Monoclinic Ca2Cu2Ga from first principles

The starting structure is a calculated one from the Alexandria database (agm003391240).

Method
We optimised the atoms and lattice with plane-wave r2SCAN in our DFT code, keeping the symmetry. We then ran the hybrid HSE06 (our DFT code) on the result. For comparison we relaxed it with PBEsol (our DFT code) and the machine-learned potential PET-MAD-S 1.6.

Computing times, on virtual CPUs of a shared AMD EPYC server
Method | k-points | One run
r2SCAN (our DFT code) | 7×7×5 | 1.9 min on 1 CPU
r2SCAN (VASP) | 7×7×5 | not given
PBEsol (our DFT code) | 7×7×5 | 77 s on 1 CPU
r2SCAN+D3(BJ) (our DFT code) | 7×7×5 | 66 s on 1 CPU
HSE06 (our DFT code) | 7×7×5 | 71 s on 8 CPUs
HSE12s (our DFT code) | 7×7×5 | 65 s on 8 CPUs
PET-MAD-S 1.6 | n/a | under 1 s on 1 CPU
One run is the wall time to compute the 10-atom cell from scratch, at fixed geometry with those k-points, plus any analysis of its bands, orbitals and charges, which differs between methods.

HSE06 tends to make a metal's bands too wide and its moments too large, so a GGA is often nearer to measurement. The density of states is a broadened average over interpolated bands, and can be 20% or more from the value at the Fermi level itself.

Structure
The crystal is monoclinic (C2/c). Its primitive cell in fractional coordinates:
a, b, c = 5.466, 5.466, 7.957 Å; α, β, γ = 100.45°, 100.45°, 61.65°
Ca 0.0219 0.2817 0.1526
Ca 0.9781 0.7183 0.8474
Ca 0.7183 0.9781 0.3474
Ca 0.2817 0.0219 0.6526
Cu 0.7586 0.4972 0.5001
Cu 0.2414 0.5028 0.4999
Cu 0.5028 0.2414 0.9999
Cu 0.4972 0.7586 0.0001
Ga 0.3686 0.6314 0.25
Ga 0.6314 0.3686 0.75

Properties
Property | r2SCAN | HSE06 | PBEsol | PET-MAD-S 1.6
Formation energy (eV/atom) | −0.286 | n/a | −0.271 | −0.291
Volume per atom (Å³) | 20.45 | n/a | 19.92 | 20.48
Bulk modulus (GPa) | n/a | n/a | 55 | 53
Density of states at E_F (states/eV per atom) | 0.54 | 0.46 | 0.59 | n/a
Shear modulus (GPa) | n/a | n/a | 24 | 24
Debye temperature from elasticity (K) | n/a | n/a | 279 | 281
Highest phonon at Γ (cm⁻¹) | n/a | n/a | 211 | 207

It has no band gap in r2SCAN. It has none in HSE06 or HSE12s either.

Stability
At 0 K, PBEsol finds no imaginary vibration at the zone centre.